Crystal record: Sc2Ag2SnS6 (C2/m)

The starting structure is a calculated one from the Alexandria database (agm004583734).

Our DFT code relaxed the cell in r2SCAN, with our DFT code's soft PAW datasets, plane waves to 500 eV, Gaussian smearing of 0.02 eV. That geometry also served for the hybrid HSE06 (our DFT code). A copy was also relaxed with PBEsol (our DFT code).

Computing times, on virtual CPUs of a shared AMD EPYC server
Method | k-points | One run
r2SCAN (our DFT code) | 5×5×4 | 60 s on 1 CPU
r2SCAN (VASP) | 5×5×4 | not given
PBEsol (our DFT code) | 5×5×4 | 38 s on 1 CPU
r2SCAN+rVV10 (our DFT code) | 5×5×4 | 34 s on 1 CPU
HSEsol (our DFT code) | 3×3×3 | 68 s on 1 CPU
HSE06 (our DFT code) | 3×3×3 | 67 s on 1 CPU
One run is the wall time to compute the 11-atom cell from scratch, at fixed geometry with those k-points, plus any analysis of its bands, orbitals and charges, which differs between methods. Semilocal runs correct the energies, forces and stresses of HSEsol (our DFT code) and HSE06 (our DFT code) for a coarse k-mesh, and a single run's time leaves them out.

The formation energy's elemental references include the S8 molecule. The HSE06 k-mesh is coarse, which can put its gap about 0.05 eV off.

Property | r2SCAN | HSE06 | PBEsol
Band gap (eV) | 0.89 | 1.51 | 0.35
Formation energy (eV/atom) | −1.175 | n/a | −1.008
Volume per atom (Å³) | 21.34 | n/a | 20.14
Bulk modulus (GPa) | n/a | n/a | 58
Harmonic-mean electron mass (m_e) | 0.679 | 0.645 | 0.523
Harmonic-mean hole mass (m_e) | 0.71 | 0.67 | 0.62

In r2SCAN the gap is indirect; the valence edge is mainly S p and Ag d; the conduction edge is mainly Sc d, Sn s and S p. The machine-learned potential PET-OMat-S has no result, as it relaxes the parent to another structure.

At 0 K, PBEsol finds no imaginary vibration at the zone centre.

{"space_group": "C2/m (No. 12)", "abc_angstrom": [6.444, 11.225, 6.665], "angles": [90, 103.1, 90], "sites": [["S", "4i", 0.2748, 0, 0.2792], ["S", "8j", 0.2837, 0.3337, 0.2771], ["Sc", "4h", 0, 0.3335, 0.5], ["Ag", "4g", 0, 0.1541, 0], ["Sn", "2c", 0, 0, 0.5]]}

Sc has 6 S at 2.59 to 2.61 Å; Ag has 6 S at 2.56 to 3.05 Å; Sn has 6 S at 2.55 to 2.59 Å.